Computed properties of IrRhIn2 (Fm-3m)

The starting structure is a calculated one from the Alexandria database (agm002180727).

Structure relaxed by r2SCAN in our DFT code. Relaxed separately: PBEsol (our DFT code).

Computing times, on virtual CPUs of a shared AMD EPYC server
Method | k-points | One run
r2SCAN (our DFT code) | 10×10×10 | 23 s on 1 CPU
PBEsol (our DFT code) | 10×10×10 | 14 s on 1 CPU
TPSS (VASP) | 10×10×10 | not given
HSE06 (our DFT code) | 8×8×8 | 33 s on 4 CPUs
M06-SX (VASP) | 8×8×8 | not given
One run is the wall time to compute the 4-atom cell from scratch, at fixed geometry with those k-points, plus any analysis of its bands, orbitals and charges, which differs between methods. M06-SX (VASP) takes its exact exchange from every second k-point along each axis.

The plasma energy is the unscreened one, from the bands' slopes on the Fermi surface, which was sampled on a fine grid of its own, and not on the k-mesh. It is not the plasmon's energy, which is shifted by transitions between bands. Among metals that have been measured, Drude fits to optical data mostly come within 10% of such values for simple and noble metals. They are up to about 40% lower for transition metals and their compounds, and lower still for strongly correlated ones. Spin-orbit coupling can matter with Ir: in tests on metals with 5d elements, it lowered the plasma energy by 5% typically and 17% at most. The product ρλ of resistivity and mean free path follows from the Fermi surface alone, which was sampled on a fine grid of its own, and not on the k-mesh. It assumes one mean free path λ for all electrons, and gives neither ρ nor λ by itself. The smaller it is, the less resistivity a thin film's or wire's surfaces add. As a guide to real films it is rough: among metals that have been measured, fits to resistivity against thickness match it for some, and are larger for most, at times tenfold. Spin-orbit coupling can matter with Ir: in tests on W and Pt, it raised ρλ by 10 to 25%.

The crystal is cubic (Fm-3m). Its primitive cell in extended XYZ format, in Å:
4
Lattice="0 3.2151 3.2151 3.2151 0 3.2151 3.2151 3.2151 0" pbc="T T T"
Rh 0 0 0
In 1.608 1.608 1.608
In 4.823 4.823 4.823
Ir 3.215 3.215 3.215

Property | r2SCAN | PBEsol
Formation energy (eV/atom) | −0.328 | −0.236
Volume per atom (Å³) | 16.62 | 16.40
Drude plasma energy (mean over directions), in eV | 4.91 | 4.83
Resistivity times mean free path, ρλ (mean over directions), in 10⁻¹⁶ Ω m² | 14.21 | 13.62

It has no band gap in r2SCAN, and the states at the Fermi level are mainly Rh d and Ir d. It has none in HSE06 or M06-SX either.

At 0 K, BEEF-vdW in the program VASP finds no imaginary vibration at the zone centre.